Relaxed structures: LuVO4

In LuVO4, one Lu atom in 4 was replaced by Pd, Pt or Au. All runs used one cell of 24 atoms, in which the atoms and the lattice relaxed.

Pd substituting for Lu in LuVO4 (C2/c), 1 in 4, spin-polarized, relaxed in HSE06:
24
Lattice="-3.4125 5.5479 0.039 3.4125 5.5479 -0.039 -0.03 0 -7.1804" pbc="T T T"
O 0.468 7.813 -6.666
O 1.153 5.095 -6.547
Lu -0.879 1.401 -6.273
V -0.879 6.859 -6.273
O -2.912 5.095 -5.999
O 1.186 2.265 -5.919
O -1.161 3.273 -4.853
O -0.564 5.966 -4.832
Lu 0.908 4.134 -4.469
V -2.484 4.304 -4.536
O -0.405 8.986 -4.196
O 2.241 6.067 -4.149
O 0.633 2.221 -3.047
O -2.159 5.071 -2.932
V -0.864 1.415 -2.683
Pd -0.864 6.513 -2.683
O 0.43 5.071 -2.434
O 1.051 7.769 -2.358
O 2.855 6.067 -1.295
O 2.089 3.438 -1.208
Lu 0.776 9.682 -0.936
V 0.755 4.304 -0.83
O -0.567 3.273 -0.513
O -1.165 5.966 -0.534

Pd substituting for Lu in LuVO4 (C2/c), 1 in 4, spin-polarized, relaxed in PBEsol:
24
Lattice="-3.3826 5.4816 0.0305 3.3826 5.4816 -0.0305 -0.0478 0 -7.1938" pbc="T T T"
O 0.454 7.736 -6.674
O 1.102 5.06 -6.519
Lu -0.887 1.389 -6.287
V -0.887 6.748 -6.287
O -2.877 5.06 -6.055
O 1.154 2.254 -5.93
O -1.138 3.205 -4.855
O -0.597 5.869 -4.802
V -2.456 4.275 -4.556
Lu 0.898 4.082 -4.473
O 2.222 5.988 -4.17
O -0.418 8.866 -4.22
O 0.659 2.208 -3.048
O -2.17 5.009 -2.928
V -0.864 1.4 -2.69
Pd -0.864 6.464 -2.69
O 0.443 5.009 -2.452
O 0.997 7.69 -2.362
O 2.816 5.988 -1.271
O 2.074 3.384 -1.191
Lu 0.757 9.564 -0.938
V 0.729 4.275 -0.824
O -1.13 5.869 -0.578
O -0.589 3.205 -0.525

Pd substituting for Lu in LuVO4 (C2/c), 1 in 4, spin-polarized, relaxed in r2SCAN:
24
Lattice="-3.4107 5.5085 0.0352 3.4107 5.5085 -0.0352 -0.0382 0 -7.1919" pbc="T T T"
O 0.473 7.773 -6.674
O 1.139 5.069 -6.541
Lu -0.886 1.395 -6.284
V -0.886 6.808 -6.284
O -2.911 5.069 -6.027
O 1.166 2.264 -5.929
O -1.153 3.231 -4.852
O -0.58 5.911 -4.825
Lu 0.905 4.103 -4.478
V -2.488 4.274 -4.545
O 2.238 6.019 -4.166
O -0.426 8.901 -4.207
O 0.644 2.225 -3.053
O -2.179 5.035 -2.931
V -0.867 1.409 -2.688
Pd -0.867 6.494 -2.688
O 0.445 5.035 -2.445
O 1.033 7.734 -2.359
O 2.849 6.019 -1.28
O -1.308 8.901 -1.169
Lu 0.772 9.612 -0.934
V 0.754 4.274 -0.831
O -1.154 5.911 -0.551
O -0.581 3.231 -0.524

Pd substituting for Lu in LuVO4 (C2/c), 1 in 4, spin-polarized, relaxed in r2SCAN+D3(BJ)-ATM:
24
Lattice="-3.403 5.4894 0.0339 3.403 5.4894 -0.0339 -0.0406 0 -7.1807" pbc="T T T"
O 0.47 7.75 -6.662
O 1.132 5.053 -6.529
Lu -0.886 1.391 -6.275
V -0.886 6.784 -6.275
O -2.904 5.053 -6.02
O 1.16 2.26 -5.921
O -1.151 3.215 -4.84
O -0.582 5.889 -4.815
Lu 0.902 4.089 -4.47
V -2.485 4.259 -4.537
O 2.235 5.996 -4.161
O -0.428 8.863 -4.2
O 0.645 2.22 -3.047
O -2.178 5.02 -2.926
V -0.866 1.405 -2.684
Pd -0.866 6.478 -2.684
O 0.446 5.02 -2.443
O 1.026 7.709 -2.356
O 2.839 5.996 -1.276
O -1.304 8.863 -1.168
Lu 0.769 9.578 -0.932
V 0.753 4.259 -0.832
O -1.15 5.889 -0.554
O -0.581 3.215 -0.528

Pt substituting for Lu in LuVO4 (C2/c), 1 in 4, spin-polarized, relaxed in HSE06:
24
Lattice="-3.4068 5.5601 0.0492 3.4068 5.5601 -0.0492 -0.0071 0 -7.1881" pbc="T T T"
O 0.498 7.835 -6.678
O 1.177 5.107 -6.563
Lu -0.858 1.412 -6.277
V -0.858 6.886 -6.277
O -2.893 5.107 -5.991
O 1.193 2.275 -5.926
O -0.534 5.976 -4.855
O -1.138 3.27 -4.831
Lu 0.919 4.138 -4.478
V -2.471 4.309 -4.533
O -0.4 9.008 -4.218
O 2.254 6.093 -4.141
O 0.694 2.209 -3.043
O -2.155 5.08 -2.936
V -0.854 1.44 -2.683
Pt -0.854 6.537 -2.683
O 0.447 5.08 -2.431
O 1.004 7.769 -2.373
O 2.851 6.093 -1.323
O 2.098 3.448 -1.198
Lu 0.779 9.698 -0.937
V 0.762 4.309 -0.834
O -0.571 3.27 -0.536
O -1.175 5.976 -0.511

Pt substituting for Lu in LuVO4 (C2/c), 1 in 4, spin-polarized, relaxed in PBEsol:
24
Lattice="-3.3825 5.4926 0.0418 3.3825 5.4926 -0.0418 -0.0226 0 -7.1843" pbc="T T T"
O 0.489 7.762 -6.667
O 1.122 5.074 -6.518
Lu -0.865 1.4 -6.276
V -0.865 6.781 -6.276
O -2.853 5.074 -6.034
O 1.162 2.269 -5.926
O -1.114 3.2 -4.816
O -0.564 5.897 -4.794
Lu 0.913 4.086 -4.475
V -2.448 4.271 -4.543
O 2.242 6.008 -4.154
O -0.413 8.881 -4.234
O 0.726 2.189 -3.039
O -2.165 5.011 -2.921
V -0.854 1.43 -2.684
Pt -0.854 6.469 -2.684
O 0.457 5.011 -2.447
O 0.948 7.682 -2.37
O 2.815 6.008 -1.297
O -1.295 8.881 -1.134
Lu 0.761 9.579 -0.934
V 0.74 4.271 -0.824
O -0.594 3.2 -0.551
O -1.145 5.897 -0.574

Pt substituting for Lu in LuVO4 (C2/c), 1 in 4, spin-polarized, relaxed in r2SCAN:
24
Lattice="-3.4069 5.5219 0.0451 3.4069 5.5219 -0.0451 -0.0159 0 -7.1954" pbc="T T T"
O 0.503 7.797 -6.68
O 1.161 5.082 -6.549
Lu -0.866 1.404 -6.285
V -0.866 6.837 -6.285
O -2.892 5.082 -6.02
O 1.173 2.275 -5.934
O -1.13 3.229 -4.828
O -0.554 5.925 -4.838
Lu 0.919 4.108 -4.485
V -2.474 4.28 -4.543
O 2.252 6.044 -4.157
O -0.418 8.928 -4.228
O 0.704 2.211 -3.049
O -2.171 5.044 -2.93
V -0.858 1.436 -2.687
Pt -0.858 6.508 -2.687
O 0.456 5.044 -2.444
O 0.987 7.733 -2.37
O 2.846 6.044 -1.307
O -1.297 8.928 -1.146
Lu 0.773 9.63 -0.934
V 0.759 4.28 -0.831
O -0.585 3.229 -0.546
O -1.161 5.925 -0.536

Pt substituting for Lu in LuVO4 (C2/c), 1 in 4, spin-polarized, relaxed in r2SCAN+D3(BJ)-ATM:
24
Lattice="-3.4002 5.5027 0.0443 3.4002 5.5027 -0.0443 -0.0174 0 -7.1826" pbc="T T T"
O 0.502 7.774 -6.667
O 1.155 5.067 -6.536
Lu -0.865 1.4 -6.274
V -0.865 6.814 -6.274
O -2.886 5.067 -6.011
O 1.168 2.272 -5.925
O -1.128 3.213 -4.815
O -0.556 5.904 -4.827
Lu 0.916 4.094 -4.476
V -2.471 4.264 -4.534
O 2.249 6.021 -4.151
O -0.419 8.89 -4.22
O 0.706 2.206 -3.043
O -2.17 5.028 -2.924
V -0.857 1.433 -2.682
Pt -0.857 6.489 -2.682
O 0.457 5.028 -2.441
O 0.982 7.709 -2.367
O 2.838 6.021 -1.303
O -1.294 8.89 -1.145
Lu 0.771 9.597 -0.933
V 0.758 4.264 -0.831
O -0.585 3.213 -0.55
O -1.157 5.904 -0.538

Au substituting for Lu in LuVO4 (C2/c), 1 in 4, relaxed in HSE06:
24
Lattice="-3.2739 5.5989 0.0638 3.7098 5.8743 0.0562 -0.1045 -0.0811 -7.0124" pbc="T T T"
O 0.717 7.994 -6.451
O 1.171 5.311 -6.286
Lu -0.864 1.329 -6.074
V -0.637 7.032 -6.085
O 1.268 2.31 -5.813
O -2.827 5.057 -5.813
O -1.061 3.231 -4.726
O -0.421 6.215 -4.526
Lu 0.972 4.23 -4.298
V 1.147 9.933 -4.349
O -0.256 9.069 -4.138
O 2.431 6.385 -3.971
O 0.827 2.195 -2.973
O -2.382 4.846 -2.947
V -0.745 1.362 -2.635
Au -0.797 6.638 -2.574
O 0.614 5.286 -2.323
O 1.769 8.265 -2.16
O 2.283 3.712 -1.096
O 3.193 6.374 -1.1
Lu 1.133 10.027 -0.792
V 0.905 4.513 -0.719
O -0.995 6.284 -0.583
O -0.405 3.499 -0.395

Au substituting for Lu in LuVO4 (C2/c), 1 in 4, relaxed in PBEsol:
24
Lattice="-3.2805 5.4901 0.0501 3.6616 5.7277 0.0508 -0.1124 -0.0665 -7.0473" pbc="T T T"
O 0.686 7.853 -6.517
O 1.135 5.227 -6.311
Lu -0.881 1.323 -6.114
V -0.672 6.882 -6.122
O -2.827 4.99 -5.868
O 1.223 2.285 -5.837
O -1.052 3.173 -4.736
O -0.444 6.07 -4.554
V 1.097 9.733 -4.383
Lu 0.973 4.159 -4.328
O -0.296 8.822 -4.185
O 2.358 6.186 -4.032
O 0.806 2.183 -2.998
O -2.434 4.801 -2.952
V -0.756 1.315 -2.665
Au -0.816 6.53 -2.592
O 0.607 5.175 -2.338
O 1.694 8.091 -2.208
O 2.27 3.593 -1.107
O 3.127 6.225 -1.094
Lu 1.094 9.815 -0.811
V 0.877 4.407 -0.724
O -1.029 6.099 -0.597
O -0.443 3.38 -0.389

Au substituting for Lu in LuVO4 (C2/c), 1 in 4, relaxed in r2SCAN:
24
Lattice="-3.3014 5.5261 0.0577 3.6774 5.7608 0.048 -0.1022 -0.0703 -7.0434" pbc="T T T"
O 0.696 7.893 -6.5
O 1.161 5.235 -6.319
Lu -0.874 1.328 -6.112
V -0.678 6.941 -6.11
O -2.843 5.01 -5.851
O 1.235 2.301 -5.834
O -1.057 3.191 -4.732
O -0.448 6.109 -4.557
V 1.105 9.78 -4.376
Lu 0.979 4.18 -4.321
O -0.299 8.886 -4.17
O 2.377 6.231 -4.023
O 0.807 2.191 -2.993
O -2.427 4.822 -2.952
V -0.765 1.334 -2.66
Au -0.821 6.576 -2.582
O 0.603 5.209 -2.327
O 1.69 8.127 -2.205
O 2.286 3.608 -1.118
O 3.145 6.259 -1.105
Lu 1.095 9.87 -0.809
V 0.894 4.419 -0.728
O -1.044 6.158 -0.579
O -0.44 3.407 -0.402

Au substituting for Lu in LuVO4 (C2/c), 1 in 4, relaxed in r2SCAN+D3(BJ)-ATM:
24
Lattice="-3.3006 5.5027 0.0569 3.6648 5.7293 0.0473 -0.1021 -0.069 -7.0338" pbc="T T T"
O 0.69 7.858 -6.493
O 1.155 5.21 -6.312
Lu -0.873 1.325 -6.106
V -0.685 6.911 -6.099
O 1.228 2.296 -5.826
O -2.84 4.991 -5.844
O -1.054 3.178 -4.722
O -0.457 6.08 -4.549
V 1.095 9.733 -4.37
Lu 0.978 4.163 -4.313
O -0.304 8.833 -4.165
O 2.362 6.19 -4.023
O 0.802 2.185 -2.988
O -2.433 4.81 -2.948
V -0.768 1.325 -2.659
Au -0.823 6.553 -2.575
O 0.6 5.188 -2.321
O 1.673 8.084 -2.209
O 3.128 6.225 -1.104
O -1.019 9.081 -1.064
Lu 1.087 9.824 -0.808
V 0.893 4.391 -0.729
O -1.054 6.128 -0.577
O -0.445 3.384 -0.405
